ZrNbTiN3 (P-3m1)

ZrNbTiN3 was built from ZrNbMoN3 (P-3m1; itself made from ZrN by substitution) by replacing Mo by Ti.

The geometry is from r2SCAN (our DFT code, 500 eV cutoff) under symmetry constraints. Single-point runs followed with the hybrid HSE06 (our DFT code). Values from PBEsol (our DFT code) and the machine-learned potential SevenNet-l3i5 follow a separate relaxation.

Computing times, on virtual CPUs of a shared AMD EPYC server
Method | k-points | One run
r2SCAN (our DFT code) | 12×12×2 | 39 s on 1 CPU
PBEsol (our DFT code) | 12×12×2 | 29 s on 1 CPU
MS-PBEl (VASP) | 12×12×2 | not given
r2SCAN+rVV10 (VASP) | 12×12×2 | not given
HSE06 (our DFT code) | 11×11×2 | 54 s on 4 CPUs
SevenNet-l3i5 | n/a | under 1 s on 1 CPU
One run is the wall time to compute the 12-atom cell from scratch, at fixed geometry with those k-points, plus any analysis of its bands, orbitals and charges, which differs between methods.

HSE06 tends to make a metal's bands too wide and its moments too large, so a GGA is often nearer to measurement. The density of states is a broadened average over interpolated bands, and can be 20% or more from the value at the Fermi level itself.

The crystal is trigonal (P-3m1). Its primitive cell in POSCAR format:
ZrNbTiN3
1.0
3.0294 0 0
-1.5147 2.6235 0
0 0 16.1852
N Zr Nb Ti
6 2 2 2
Direct
0 0 0
0 0 0.168
0 0 0.344
0 0 0.5
0 0 0.656
0 0 0.832
0.6667 0.3333 0.2592
0.3333 0.6667 0.7408
0.3333 0.6667 0.086
0.6667 0.3333 0.914
0.3333 0.6667 0.4206
0.6667 0.3333 0.5794

At 0 K, r2SCAN finds no imaginary vibration in a supercell of 600 atoms.

Property | r2SCAN | HSE06 | PBEsol | SevenNet-l3i5
Formation energy (eV/atom) | −1.639 | n/a | −1.641 | −1.459
Volume per atom (Å³) | 10.72 | n/a | 10.49 | 10.87
Bulk modulus (GPa) | n/a | n/a | 295 | 270
Density of states within 0.4 eV of E_F (states/eV per atom) | 0.30 | 0.21 | 0.32 | n/a
Shear modulus (GPa) | n/a | n/a | 166 | 128
Debye temperature from elasticity (K) | n/a | n/a | 724 | 643
Highest phonon at Γ (cm⁻¹) | n/a | n/a | 681 | 739

It has no band gap in r2SCAN, and the states at the Fermi level are mainly Ti d and Zr d. It has none in HSE06 either.